Relaxed structures: Cu2ZnGeTe4

In Cu2ZnGeTe4, one Cu atom in 8 (site 2 of 2) was replaced by P, Ti or Cr. All runs used one cell of 32 atoms, in which the atoms and the lattice relaxed.

Cu2ZnGeTe4 (I-4), relaxed in HISS:
{"group": "I-4", "cell": {"a": 6.032, "c": 11.941}, "sites": [["Cu", "2a", 0, 0, 0], ["Cu", "2c", 0, 0.5, 0.25], ["Ge", "2d", 0, 0.5, 0.75], ["Te", "8g", 0.2452, 0.2464, 0.8751], ["Zn", "2b", 0, 0, 0.5]]}

P substituting for Cu (site 2 of 2) in Cu2ZnGeTe4 (I-4), 1 in 8, relaxed in r2SCAN (doubtful: the k-mesh, or the interpolation on it, may be too coarse):
{"group": "I-4", "cell": {"a": 8.661, "c": 23.852}, "sites": [["Cu", "2a", 0, 0, 0], ["Cu", "2b", 0, 0, 0.5], ["Cu", "2c", 0, 0.5, 0.25], ["Cu", "8g", 0.2465, 0.75, 0.1239], ["Ge", "4e", 0, 0, 0.246], ["Ge", "4f", 0, 0.5, 0.0015], ["P", "2d", 0, 0.5, 0.75], ["Te", "8g", 0.0052, 0.7385, 0.1856], ["Te", "8g", 0.0053, 0.2394, 0.4364], ["Te", "8g", 0.0061, 0.7566, 0.6839], ["Te", "8g", 0.0069, 0.2447, 0.9375], ["Zn", "8g", 0.2441, 0.2482, 0.1224]]}

P substituting for Cu (site 2 of 2) in Cu2ZnGeTe4 (I-4), 1 in 8, relaxed in PBEsol:
{"group": "I-4", "cell": {"a": 8.577, "c": 23.728}, "sites": [["Cu", "2a", 0, 0, 0], ["Cu", "2b", 0, 0, 0.5], ["Cu", "2c", 0, 0.5, 0.25], ["Cu", "8g", 0.2461, 0.7505, 0.1237], ["Ge", "4e", 0, 0, 0.2453], ["Ge", "4f", 0, 0.5, 0.0019], ["P", "2d", 0, 0.5, 0.75], ["Te", "8g", 0.0057, 0.7353, 0.1852], ["Te", "8g", 0.0061, 0.2368, 0.436], ["Te", "8g", 0.0068, 0.7563, 0.6831], ["Te", "8g", 0.0075, 0.2429, 0.9375], ["Zn", "8g", 0.2443, 0.2479, 0.1224]]}

P substituting for Cu (site 2 of 2) in Cu2ZnGeTe4 (I-4), 1 in 8, relaxed in HSE06:
{"group": "I-4", "cell": {"a": 8.769, "c": 23.458}, "sites": [["Cu", "2a", 0, 0, 0], ["Cu", "2b", 0, 0, 0.5], ["Cu", "2c", 0, 0.5, 0.25], ["Cu", "8g", 0.2469, 0.2517, 0.8745], ["Ge", "4e", 0, 0, 0.2466], ["Ge", "4f", 0, 0.5, 0.0044], ["P", "2d", 0, 0.5, 0.75], ["Te", "8g", 0.0042, 0.7539, 0.6899], ["Te", "8g", 0.0043, 0.748, 0.1861], ["Te", "8g", 0.0044, 0.2386, 0.4344], ["Te", "8g", 0.0065, 0.251, 0.9384], ["Zn", "8g", 0.2451, 0.7526, 0.8771]]}

Ti substituting for Cu (site 2 of 2) in Cu2ZnGeTe4 (I-4), 1 in 8, relaxed in r2SCAN:
{"group": "I-4", "cell": {"a": 8.597, "c": 24.189}, "sites": [["Cu", "2a", 0, 0, 0], ["Cu", "2b", 0, 0, 0.5], ["Cu", "2c", 0, 0.5, 0.25], ["Cu", "8g", 0.2433, 0.7501, 0.1228], ["Ge", "4e", 0, 0, 0.2494], ["Ge", "4f", 0, 0.5, 0.0007], ["Te", "8g", 0.0048, 0.2426, 0.4373], ["Te", "8g", 0.0048, 0.7397, 0.6824], ["Te", "8g", 0.0055, 0.7407, 0.1859], ["Te", "8g", 0.0076, 0.2435, 0.9385], ["Ti", "2d", 0, 0.5, 0.75], ["Zn", "8g", 0.2401, 0.2469, 0.1221]]}

Ti substituting for Cu (site 2 of 2) in Cu2ZnGeTe4 (I-4), 1 in 8, relaxed in PBEsol:
{"group": "I-4", "cell": {"a": 8.529, "c": 23.972}, "sites": [["Cu", "2a", 0, 0, 0], ["Cu", "2b", 0, 0, 0.5], ["Cu", "2c", 0, 0.5, 0.25], ["Cu", "8g", 0.2438, 0.7496, 0.1229], ["Ge", "4e", 0, 0, 0.2496], ["Ge", "4f", 0, 0.5, 0.0006], ["Te", "8g", 0.0053, 0.2403, 0.437], ["Te", "8g", 0.0054, 0.7389, 0.6821], ["Te", "8g", 0.0065, 0.7388, 0.1859], ["Te", "8g", 0.0084, 0.2412, 0.938], ["Ti", "2d", 0, 0.5, 0.75], ["Zn", "8g", 0.2401, 0.247, 0.1221]]}

Ti substituting for Cu (site 2 of 2) in Cu2ZnGeTe4 (I-4), 1 in 8, relaxed in HSE06:
{"group": "I-4", "cell": {"a": 8.61, "c": 24.398}, "sites": [["Cu", "2a", 0, 0, 0], ["Cu", "2b", 0, 0, 0.5], ["Cu", "2c", 0, 0.5, 0.25], ["Cu", "8g", 0.2416, 0.751, 0.1225], ["Ge", "4e", 0, 0, 0.2508], ["Ge", "4f", 0, 0.5, 0.0012], ["Te", "8g", 0.0035, 0.2476, 0.4378], ["Te", "8g", 0.0043, 0.7454, 0.1864], ["Te", "8g", 0.0045, 0.7346, 0.6822], ["Te", "8g", 0.0068, 0.249, 0.9397], ["Ti", "2d", 0, 0.5, 0.75], ["Zn", "8g", 0.2396, 0.2453, 0.1224]]}

Cr substituting for Cu (site 2 of 2) in Cu2ZnGeTe4 (I-4), 1 in 8, spin-polarized, relaxed in r2SCAN:
{"group": "I-4", "cell": {"a": 8.578, "c": 24.015}, "sites": [["Cr", "2d", 0, 0.5, 0.75], ["Cu", "2a", 0, 0, 0], ["Cu", "2b", 0, 0, 0.5], ["Cu", "2c", 0, 0.5, 0.25], ["Cu", "8g", 0.2455, 0.7489, 0.1238], ["Ge", "4e", 0, 0, 0.2498], ["Ge", "4f", 0, 0.5, 0.5013], ["Te", "8g", 0.0056, 0.2437, 0.9366], ["Te", "8g", 0.0057, 0.7439, 0.187], ["Te", "8g", 0.006, 0.7542, 0.6835], ["Te", "8g", 0.006, 0.2469, 0.438], ["Zn", "8g", 0.246, 0.2516, 0.1238]]}

Cr substituting for Cu (site 2 of 2) in Cu2ZnGeTe4 (I-4), 1 in 8, spin-polarized, relaxed in PBEsol:
{"group": "I-4", "cell": {"a": 8.496, "c": 23.886}, "sites": [["Cr", "2d", 0, 0.5, 0.75], ["Cu", "2a", 0, 0, 0], ["Cu", "2b", 0, 0, 0.5], ["Cu", "2c", 0, 0.5, 0.25], ["Cu", "8g", 0.2463, 0.7492, 0.1238], ["Ge", "4e", 0, 0, 0.2493], ["Ge", "4f", 0, 0.5, 0.5009], ["Te", "8g", 0.0064, 0.2433, 0.4374], ["Te", "8g", 0.0065, 0.7408, 0.1865], ["Te", "8g", 0.0065, 0.7489, 0.6836], ["Te", "8g", 0.0066, 0.2411, 0.9365], ["Zn", "8g", 0.2458, 0.2506, 0.1237]]}
